Relaxed structures: BN

Biaxial strain was applied to BN in the (110) plane. Positive strain is tensile. The atoms and the rest of the lattice relaxed, so that the only stress is the imposed one.

BN (F-43m), +0.8% biaxial strain in the (110) plane, relaxed in r2SCAN (VASP):
{"group": "Imm2", "cell": {"a": 2.551, "b": 2.575, "c": 3.642}, "sites": [["B", "2a", 0, 0, 0], ["N", "2b", 0, 0.5, 0.75]]}

BN (F-43m), +0.8% biaxial strain in the (110) plane, relaxed in PBEsol (Quantum ESPRESSO):
{"group": "Imm2", "cell": {"a": 2.546, "b": 2.571, "c": 3.636}, "sites": [["B", "2a", 0, 0, 0.0001], ["N", "2b", 0, 0.5, 0.2499]]}

BN (F-43m), +1.6% biaxial strain in the (110) plane, relaxed in r2SCAN (VASP):
{"group": "Imm2", "cell": {"a": 2.547, "b": 2.596, "c": 3.671}, "sites": [["B", "2a", 0, 0, 0.0001], ["N", "2b", 0, 0.5, 0.7499]]}

BN (F-43m), +1.6% biaxial strain in the (110) plane, relaxed in PBEsol (Quantum ESPRESSO):
{"group": "Imm2", "cell": {"a": 2.542, "b": 2.592, "c": 3.665}, "sites": [["B", "2a", 0, 0, 0.9999], ["N", "2b", 0, 0.5, 0.7501]]}

BN (F-43m), +2.4% biaxial strain in the (110) plane, relaxed in r2SCAN (VASP):
{"group": "Imm2", "cell": {"a": 2.543, "b": 2.616, "c": 3.7}, "sites": [["B", "2a", 0, 0, 0.0002], ["N", "2b", 0, 0.5, 0.7498]]}

BN (F-43m), +2.4% biaxial strain in the (110) plane, relaxed in PBEsol (Quantum ESPRESSO):
{"group": "Imm2", "cell": {"a": 2.538, "b": 2.612, "c": 3.694}, "sites": [["B", "2a", 0, 0, 0.9999], ["N", "2b", 0, 0.5, 0.7501]]}

BN (F-43m), +2.4% biaxial strain in the (110) plane, other dimensions held, relaxed in r2SCAN (VASP):
{"group": "Imm2", "cell": {"a": 2.555, "b": 2.616, "c": 3.7}, "sites": [["B", "2a", 0, 0, 0.0002], ["N", "2b", 0, 0.5, 0.7498]]}

BN (F-43m), +2.4% biaxial strain in the (110) plane, other dimensions held, relaxed in PBEsol (Quantum ESPRESSO):
{"group": "Imm2", "cell": {"a": 2.551, "b": 2.612, "c": 3.694}, "sites": [["B", "2a", 0, 0, 0], ["N", "2b", 0, 0.5, 0.75]]}
